Relaxed structures: SbSeI

The amount of Pb in SbSeI was varied, by putting it in place of one Sb atom in cells of 24 and 12 atoms. In each cell the atoms and the lattice relaxed.

Pb substituting for Sb in SbSeI (Pnma), 12.5% Pb, relaxed in PBE+D3(BJ) (VASP):
24
Lattice="0 -8.1938 0 8.661 0 -0.0432 -0.0529 4.0969 10.4655" pbc="T T T"
Se 7.177 -5.121 0.476
Se 7.147 -1.024 0.461
Sb 1.057 -5.121 1.323
Sb 1.03 -1.024 1.304
I 4.081 -7.207 1.815
I 4.081 -3.035 1.815
I 8.526 -3.053 3.387
I 8.526 1.005 3.387
Pb 5.682 -5.121 3.701
Sb 5.429 -1.024 3.973
Se 2.858 -1.024 4.65
Se 2.863 -5.121 4.694
Se 5.809 -2.99 5.814
Se 5.809 0.941 5.814
Sb 3.278 -3.104 6.48
Sb 3.278 1.055 6.48
I 0.064 -5.121 7.083
I 0.144 -1.024 7.074
I 4.394 3.073 8.623
I 4.352 -1.024 8.738
Sb 7.493 -3.072 9.06
Sb 7.493 1.024 9.06
Se 1.363 -3.071 9.928
Se 1.363 1.023 9.928

Pb substituting for Sb in SbSeI (Pnma), 25% Pb, relaxed in PBE+D3(BJ) (VASP):
12
Lattice="0 -4.0603 0 -8.8494 0 0.0205 0.0262 0 -10.4518" pbc="T T T"
Se -1.564 -1.015 -9.976
Sb -7.855 -1.015 -9.169
I -4.905 -3.045 -8.508
I -0.072 -3.045 -6.981
Pb -2.97 -1.015 -6.682
Se -5.832 -1.015 -5.702
Se -2.742 -3.045 -4.578
Sb -5.23 -3.045 -3.984
I -8.673 -1.015 -3.357
I -4.427 -1.015 -1.647
Sb -1.171 -3.045 -1.44
Se -7.496 -3.045 -0.564
